Computed properties of Sr2VS4 (I4/mmm)

This crystal was derived from Sr2VO4 (I4/mmm) by replacing O by S.

How was it computed?
The geometry is from r2SCAN (VASP, 520 eV cutoff) under symmetry constraints. Values from PBEsol (Quantum ESPRESSO) follow a separate relaxation.

Computing times, on virtual CPUs of a shared Intel Xeon server
Method | k-points | One run
r2SCAN (VASP) | 8×8×8 | not given
PBEsol (Quantum ESPRESSO) | 8×8×8 | 2.5 min on 8 CPUs
MGGAC (VASP) | 8×8×8 | not given
HSE06 (VASP) | 5×5×5 | not given
PBEsol+DMFT (w2dynamics) | 8×8×8 | not given
One run is the wall time to compute the 7-atom cell from scratch, at fixed geometry with those k-points, plus any analysis of its bands, orbitals and charges, which differs between methods. DMFT's k-points and times are for primitive cells, which can have fewer atoms, and one run covers its bands and all the iterations of its loop.

A machine-learned potential finds that this structure, once disturbed, distorts and gains at least 31 meV per atom. r2SCAN tends to overstate a metal's moments. The formation energy's elemental references include the S8 molecule. The density of states is a broadened average over interpolated bands, and can be 20% or more from the value at the Fermi level itself. The spins were started parallel, and another order may lie lower.

Where are the atoms?
{"space_group": "I4/mmm (No. 139)", "abc_angstrom": [4.538, 4.538, 15.468], "angles": [90, 90, 90], "sites": [["S", "4c", 0, 0.5, 0], ["S", "4e", 0, 0, 0.1636], ["V", "2a", 0, 0, 0], ["Sr", "4e", 0, 0, 0.3534]]}

What does the calculation predict?
Method | Formation energy (eV/atom) | Spin moment per atom (μB) | Volume per atom (Å³) | Density of states at E_F (states/eV per atom)
r2SCAN | −1.744 | 0.14 | 22.75 | 0.35
PBEsol | −1.558 | 0.10 | 21.76 | 0.40

It has no band gap in r2SCAN, and the states at the Fermi level are mainly V d and S p. Dynamical mean-field theory (PBEsol+DMFT in w2dynamics; U = 5.8 eV and J = 0.64 eV on V d; a static U of 3 eV on S p) describes the paramagnet at 600 K. Such results depend on U and J, and some true Mott insulators stay metals. The paramagnet is a metal whose quasiparticles are damped, so its mass enhancement is rough. It has a mass enhancement of 1.8 and unscreened d moments of up to 0.8 μB.